Relaxed structures: CsSnClI2

Superlattices of CsSnClI2 and CsSnClBr2 were built with (010) interfaces. Each has n planes of I and then n of Br, and n was varied. Indices refer to the conventional cell of the ordered crystal (Pmmm). Each stands free: its atoms and lattice relaxed, so the two kinds of layer share one in-plane lattice. The two pure crystals are given unstrained, in the same structure.

CsSnClIBr (Pmmm), 2 + 2 superlattice, unstable to distortion according to a learned potential, relaxed in PBEsol (VASP):
{"group": "Pmmm", "cell": {"a": 4.388, "b": 8.032, "c": 21.803}, "sites": [["Br", "4u", 0, 0.264, 0.1222], ["Cl", "1b", 0.5, 0, 0], ["Cl", "1d", 0.5, 0, 0.5], ["Cl", "2s", 0.5, 0, 0.2481], ["Cs", "1f", 0.5, 0.5, 0], ["Cs", "1h", 0.5, 0.5, 0.5], ["Cs", "2t", 0.5, 0.5, 0.238], ["I", "4u", 0, 0.2761, 0.371], ["Sn", "2s", 0.5, 0, 0.1245], ["Sn", "2s", 0.5, 0, 0.3744]]}
